Relaxed structures: Fe2NiGa

One point defect at a time was put into Fe2NiGa: Ga-on-Fe antisite (next to 4 Fe and 4 Ni); Ga-on-Ni antisite. The perfect cell has 32 atoms. Its lattice was held, and the atoms relaxed.

A neutral Ga-on-Fe antisite (next to 4 Fe and 4 Ni) in Fe2NiGa (F-43m), 32-atom cell, spin-polarized, relaxed in PBEsol:
{"group": "F-43m", "cell": {"a": 11.335}, "sites": [["Fe", "4c", 0.25, 0.25, 0.25], ["Fe", "16e", 0.1244, 0.1244, 0.6244], ["Fe", "16e", 0.1249, 0.3751, 0.3751], ["Fe", "24f", 0, 0, 0.2497], ["Ga", "4a", 0, 0, 0], ["Ga", "4b", 0, 0, 0.5], ["Ga", "4d", 0.25, 0.25, 0.75], ["Ga", "24g", 0.0031, 0.25, 0.25], ["Ni", "16e", 0.1245, 0.1245, 0.3755], ["Ni", "16e", 0.1255, 0.1255, 0.8745]]}

A neutral Ga-on-Ni antisite in Fe2NiGa (F-43m), 32-atom cell, spin-polarized, relaxed in PBEsol:
{"group": "F-43m", "cell": {"a": 11.335}, "sites": [["Fe", "4a", 0, 0, 0], ["Fe", "4b", 0, 0, 0.5], ["Fe", "16e", 0.1244, 0.1244, 0.6244], ["Fe", "16e", 0.1252, 0.1252, 0.1252], ["Fe", "24g", 0.0016, 0.25, 0.75], ["Ga", "4d", 0.25, 0.25, 0.75], ["Ga", "16e", 0.1207, 0.1207, 0.8793], ["Ga", "16e", 0.1251, 0.1251, 0.3749], ["Ni", "4c", 0.25, 0.25, 0.25], ["Ni", "24f", 0, 0, 0.2509]]}
